Relaxed structures: PtPdGe2

A uniaxial stress strained PtPdGe2 along [100]. Positive strain is tensile. Indices refer to the conventional cell of the ordered crystal (Pmn21). The atoms and the rest of the lattice relaxed, so that the only stress is the imposed one.

PtPdGe2 (Pmn21), -1% uniaxial strain along [100], relaxed in PBE:
{"group": "Pmn2_1", "cell": {"a": 3.657, "b": 5.838, "c": 6.257}, "sites": [["Ge", "2a", 0, 0.4343, 0.0827], ["Ge", "2a", 0, 0.9412, 0.4165], ["Pd", "2a", 0, 0.2531, 0.6923], ["Pt", "2a", 0, 0.7504, 0.8085]]}

PtPdGe2 (Pmn21), +1% uniaxial strain along [100], relaxed in PBE:
{"group": "Pmn2_1", "cell": {"a": 3.731, "b": 5.794, "c": 6.213}, "sites": [["Ge", "2a", 0, 0.4341, 0.0863], ["Ge", "2a", 0, 0.9408, 0.4131], ["Pd", "2a", 0, 0.2529, 0.6922], ["Pt", "2a", 0, 0.7505, 0.8083]]}

PtPdGe2 (Pmn21), +2% uniaxial strain along [100], relaxed in PBE:
{"group": "Pmn2_1", "cell": {"a": 3.768, "b": 5.772, "c": 6.19}, "sites": [["Ge", "2a", 0, 0.434, 0.0882], ["Ge", "2a", 0, 0.9405, 0.4114], ["Pd", "2a", 0, 0.2528, 0.6922], ["Pt", "2a", 0, 0.7506, 0.8082]]}

PtPdGe2 (Pmn21), +2% uniaxial strain along [100], other dimensions held, relaxed in PBE:
{"group": "Pmn2_1", "cell": {"a": 3.768, "b": 5.815, "c": 6.235}, "sites": [["Ge", "2a", 0, 0.4351, 0.0873], ["Ge", "2a", 0, 0.9424, 0.4121], ["Pd", "2a", 0, 0.2517, 0.6931], ["Pt", "2a", 0, 0.7492, 0.8075]]}
